Crystal record: In2Ga3AlAsP5 (P1)

In2Ga3AlAsP5 was built from In2Ga3AlAs6 (C2; itself made from InAs by substitution) by replacing 83.3% of the As by P in an ordered pattern.

How was it computed?
PBE: plane-wave DFT (VASP), gave the structure
HSE06@PBE: hybrid DFT (GPAW), at the PBE geometry
PET-MAD-S 1.6+D3(BJ): machine-learned potential, relaxed for itself

Computing times, on virtual CPUs of a shared server
Method | k-points | One run
PBE (VASP) | 4×4×4 | not given
rSCAN (GPAW) | 4×4×4 | 17 min on 8 CPUs
HSE06@PBE (GPAW) | 2×2×2 | 2.1 min on 2 CPUs
PET-MAD-S 1.6+D3(BJ) | n/a | under 1 s on 1 CPU
One run is the wall time to compute the 12-atom cell from scratch, at fixed geometry with those k-points, plus any analysis of its bands, orbitals and charges, which differs between methods.

The formation energy's elemental references include orthorhombic P.

Where are the atoms?
The crystal is triclinic, P1 (No. 1), with a = 5.690 Å, b = 5.707 Å, c = 8.968 Å, α = 71.5°, β = 89.9°, γ = 89.9°. Its sites are Al (0.505, 0.677, 0.659); Ga (0.993, 0.163, 0.666), (0.506, 0.994, 0.003), (0.003, 0.832, 0.336); P (0.766, 0.509, 0.506), (0.233, 0.984, 0.508), (0.733, 0.849, 0.824), (0.250, 0.688, 0.167), (0.751, 0.142, 0.170); As (0.268, 0.327, 0.824); In (0.994, 0.505, 0.997), (0.497, 0.330, 0.339).

What does the calculation predict?
Band gap (eV): PBE gives 1.11, HSE06@PBE gives 1.87
Formation energy (eV/atom): PBE gives −0.366, PET-MAD-S 1.6+D3(BJ) gives −0.472
Volume per atom (Å³): PBE gives 23.02, PET-MAD-S 1.6+D3(BJ) gives 22.06
Bulk modulus (GPa): PET-MAD-S 1.6+D3(BJ) gives 74

In PBE the gap is direct; the conduction edge is mainly P s and Ga s.

What is known of its stability?
At 0 K, PET-MAD-S 1.6+D3(BJ) finds no imaginary vibration in a supercell of 24 atoms. Its PBE energy of mixing from In2Ga3AlAs6 and In2Ga3AlP6 in the C2 structure is +4 meV/atom.